Computed properties of MnFe2Co2 (Immm)

The starting structure is that of Fe (Fm-3m), with 2/5 of the Fe replaced by Co and 1/5 of the Fe replaced by Mn in one ordered arrangement.

Method
VASP relaxed the cell in PBEsol, with PBE PAW potentials (Mn_pv, Fe, Co), a 500 eV cutoff, Gaussian smearing of 0.1 eV. That geometry also served for r2SCAN+rVV10 (VASP). A copy was also relaxed with the machine-learned potential PET-OMat-S.

Computing times, on virtual CPUs of a shared server
Method | k-points | One run
PBEsol (VASP) | 15×15×15 | 4.2 min on 8 CPUs
r2SCAN+rVV10 (VASP) | 15×15×15 | 21 min on 16 CPUs
PET-OMat-S | n/a | under 1 s on 1 CPU
One run is the wall time to compute the 5-atom cell from scratch, at fixed geometry with those k-points, plus any analysis of its bands, orbitals and charges, which differs between methods.

The density of states is a broadened average over interpolated bands, and can be 20% or more from the value at the Fermi level itself. The formation energy's elemental references include antiferromagnetic fcc Mn. The spins were started parallel, and another order may lie lower.

Structure
Orthorhombic, Immm (No. 71), with a = 2.442 Å, b = 3.470 Å, c = 12.277 Å
Mn 2a (0, 0, 0)
Fe 4i (0, 0, 0.3994)
Co 4i (0, 0, 0.2013)

Properties
Formation energy (eV/atom): PET-OMat-S gives 0.057
Spin moment per atom (μB): r2SCAN+rVV10 gives 2.39
Volume per atom (Å³): PET-OMat-S gives 11.18
Bulk modulus (GPa): PET-OMat-S gives 94
Density of states at E_F (states/eV per atom): r2SCAN+rVV10 gives 0.65

The force field MEAM disagrees on the bulk modulus, giving 184 GPa.

Stability
At 0 K, PET-OMat-S finds no imaginary vibration in a supercell of 40 atoms. In PBEsol it is unstable against its elements.